Relaxed structures: MoP2

In MoP2, one Mo atom in 8 was replaced by V, Nb or Ta. All runs used one cell of 24 atoms, in which the atoms and the lattice relaxed.

V substituting for Mo in MoP2 (P63/mmc), 1 in 8, relaxed in PBE (VASP):
{"group": "P-6m2", "cell": {"a": 6.694, "c": 10.139}, "sites": [["Mo", "1e", "2/3", "1/3", 0], ["Mo", "3j", 0.1658, 0.3316, 0], ["Mo", "3k", 0.0013, 0.5006, 0.5], ["P", "2h", "1/3", "2/3", 0.143], ["P", "2h", "1/3", "2/3", 0.3555], ["P", "6n", 0.3256, 0.1628, 0.3586], ["P", "6n", 0.3333, 0.1667, 0.1455], ["V", "1b", 0, 0, 0.5]]}

Nb substituting for Mo in MoP2 (P63/mmc), 1 in 8, relaxed in PBE (VASP):
{"group": "P-6m2", "cell": {"a": 6.73, "c": 10.195}, "sites": [["Mo", "1e", "2/3", "1/3", 0], ["Mo", "3j", 0.1673, 0.3346, 0], ["Mo", "3k", 0.502, 0.004, 0.5], ["Nb", "1b", 0, 0, 0.5], ["P", "2h", "1/3", "2/3", 0.145], ["P", "2h", "1/3", "2/3", 0.3584], ["P", "6n", 0.3353, 0.1676, 0.1427], ["P", "6n", 0.3372, 0.1686, 0.3539]]}

Ta substituting for Mo in MoP2 (P63/mmc), 1 in 8, relaxed in PBE (VASP):
{"group": "P-6m2", "cell": {"a": 6.742, "c": 10.182}, "sites": [["Mo", "1e", "2/3", "1/3", 0], ["Mo", "3j", 0.1671, 0.3343, 0], ["Mo", "3k", 0.5018, 0.0035, 0.5], ["P", "2h", "1/3", "2/3", 0.1444], ["P", "2h", "1/3", "2/3", 0.3581], ["P", "6n", 0.3351, 0.1676, 0.1425], ["P", "6n", 0.3375, 0.1687, 0.3542], ["Ta", "1b", 0, 0, 0.5]]}
